Relaxed structures: Mn2FeAl3

Films of Mn2FeAl3 with (110) faces were cut to different thicknesses. Each has the bulk's composition, and bare surfaces. The in-plane lattice was held at the bulk's, and all atoms relaxed.

The (110) surface of Mn2FeAl3 (P4/mmm), 4.0 Å film, spin-polarized, relaxed in PBEsol:
12
Lattice="9.0713 0 0 0 4.0074 0 0 0 15.0039" pbc="T T F"
Al 1.346 0 6.062
Al 7.726 0 6.062
Al 4.536 0 6.49
Mn 2.738 2.004 6.649
Mn 6.333 2.004 6.649
Fe 0 2.004 6.722
Fe 0 0 8.282
Mn 2.738 0 8.355
Mn 6.333 0 8.355
Al 4.536 2.004 8.514
Al 1.346 2.004 8.942
Al 7.726 2.004 8.942

The (110) surface of Mn2FeAl3 (P4/mmm), 6.0 Å film, spin-polarized, relaxed in PBEsol:
18
Lattice="9.0713 0 0 0 4.0074 0 0 0 17.0079" pbc="T T F"
Al 1.392 0 6.347
Al 7.679 0 6.347
Al 4.536 0 6.365
Fe 0 2.004 6.518
Mn 2.966 2.004 6.549
Mn 6.106 2.004 6.549
Fe 0 0 8.504
Mn 2.952 0 8.504
Mn 6.119 0 8.504
Al 1.375 2.004 8.504
Al 4.536 2.004 8.504
Al 7.696 2.004 8.504
Fe 0 2.004 10.489
Mn 2.966 2.004 10.459
Mn 6.106 2.004 10.459
Al 4.536 0 10.643
Al 1.392 0 10.661
Al 7.679 0 10.661

The (110) surface of Mn2FeAl3 (P4/mmm), 8.0 Å film, spin-polarized, relaxed in PBEsol:
24
Lattice="9.0713 0 0 0 4.0074 0 0 0 19.0118" pbc="T T F"
Al 1.407 0 6.329
Al 4.536 0 6.323
Al 7.665 0 6.329
Fe 0 2.004 6.573
Mn 2.967 2.004 6.581
Mn 6.104 2.004 6.581
Fe 0 0 8.408
Mn 2.982 0 8.433
Mn 6.089 0 8.433
Al 1.403 2.004 8.578
Al 4.536 2.004 8.558
Al 7.669 2.004 8.578
Al 1.403 0 10.434
Al 7.669 0 10.434
Al 4.536 0 10.454
Fe 0 2.004 10.603
Mn 2.982 2.004 10.578
Mn 6.089 2.004 10.578
Fe 0 0 12.439
Mn 2.967 0 12.431
Mn 6.104 0 12.431
Al 1.407 2.004 12.683
Al 4.536 2.004 12.689
Al 7.665 2.004 12.683
